Relaxed structures: BaCaMoWO8

In BaCaMoWO8, every Ca atom was replaced by Mg, Sr or Cd. Each began in the structure of BaCaMoWO8, and the atoms and the lattice relaxed within its symmetry.

BaCaMoWO8 (I-4), relaxed in BLYP (VASP):
{"group": "I-4", "cell": {"a": 5.583, "c": 12.331}, "sites": [["Ba", "2b", 0, 0, 0.5], ["Ca", "2c", 0, 0.5, 0.25], ["Mo", "2d", 0, 0.5, 0.75], ["O", "8g", 0.116, 0.7574, 0.0836], ["O", "8g", 0.1467, 0.2695, 0.6728], ["W", "2a", 0, 0, 0]]}

BaMgMoWO8 (I-4), unstable to distortion according to a learned potential, relaxed in BLYP (VASP):
{"group": "I-4", "cell": {"a": 5.519, "c": 11.763}, "sites": [["Ba", "2b", 0, 0, 0.5], ["Mg", "2c", 0, 0.5, 0.25], ["Mo", "2d", 0, 0.5, 0.75], ["O", "8g", 0.1117, 0.7524, 0.089], ["O", "8g", 0.1588, 0.2706, 0.6714], ["W", "2a", 0, 0, 0]]}

BaSrMoWO8 (I-4), relaxed in BLYP (VASP):
{"group": "I-4", "cell": {"a": 5.656, "c": 12.672}, "sites": [["Ba", "2b", 0, 0, 0.5], ["Mo", "2d", 0, 0.5, 0.75], ["O", "8g", 0.1176, 0.7612, 0.0805], ["O", "8g", 0.1349, 0.2695, 0.673], ["Sr", "2c", 0, 0.5, 0.25], ["W", "2a", 0, 0, 0]]}

BaCdMoWO8 (I-4), unstable to distortion according to a learned potential, relaxed in BLYP (VASP):
{"group": "I-4", "cell": {"a": 5.589, "c": 12.121}, "sites": [["Ba", "2b", 0, 0, 0.5], ["Cd", "2c", 0, 0.5, 0.25], ["Mo", "2d", 0, 0.5, 0.75], ["O", "8g", 0.1173, 0.7576, 0.085], ["O", "8g", 0.1502, 0.2732, 0.6708], ["W", "2a", 0, 0, 0]]}

BaSrMoWO8 (I-4), held on the lattice of BaCaMoWO8, relaxed in PBEsol (GPAW):
{"group": "I-4", "cell": {"a": 5.438, "c": 11.901}, "sites": [["Ba", "2b", 0, 0, 0.5], ["Mo", "2d", 0, 0.5, 0.75], ["O", "8g", 0.1303, 0.7632, 0.0846], ["O", "8g", 0.1508, 0.2743, 0.6692], ["Sr", "2c", 0, 0.5, 0.25], ["W", "2a", 0, 0, 0]]}

BaSrMoWO8 (I-4), held on the lattice of BaCaMoWO8, relaxed in BLYP (VASP):
{"group": "I-4", "cell": {"a": 5.584, "c": 12.328}, "sites": [["Ba", "2b", 0, 0, 0.5], ["Mo", "2d", 0, 0.5, 0.75], ["O", "8g", 0.1241, 0.7614, 0.0827], ["O", "8g", 0.1423, 0.2706, 0.6711], ["Sr", "2c", 0, 0.5, 0.25], ["W", "2a", 0, 0, 0]]}
